Relaxed structures: MgZnO2

Biaxial strain was applied to MgZnO2 in the (0001) plane. Positive strain is tensile. The atoms and the rest of the lattice relaxed, so that the only stress is the imposed one.

MgZnO2 (P3m1), -3% biaxial strain in the (0001) plane, relaxed in PBEsol (VASP):
{"group": "P3m1", "cell": {"a": 3.169, "c": 5.29}, "sites": [["Mg", "1b", "1/3", "2/3", 0.5032], ["O", "1b", "1/3", "2/3", 0.8756], ["O", "1c", "2/3", "1/3", 0.382], ["Zn", "1c", "2/3", "1/3", 0.0111]]}

MgZnO2 (P3m1), -4.5% biaxial strain in the (0001) plane, relaxed in PBEsol (VASP):
{"group": "P3m1", "cell": {"a": 3.12, "c": 5.362}, "sites": [["Mg", "1b", "1/3", "2/3", 0.5063], ["O", "1b", "1/3", "2/3", 0.8719], ["O", "1c", "2/3", "1/3", 0.3789], ["Zn", "1c", "2/3", "1/3", 0.0149]]}

MgZnO2 (P3m1), -4.5% biaxial strain in the (0001) plane, other dimensions held, relaxed in PBEsol (VASP):
{"group": "P3m1", "cell": {"a": 3.12, "c": 5.129}, "sites": [["Mg", "1b", "1/3", "2/3", 0.5018], ["O", "1b", "1/3", "2/3", 0.8763], ["O", "1c", "2/3", "1/3", 0.3844], ["Zn", "1c", "2/3", "1/3", 0.0096]]}
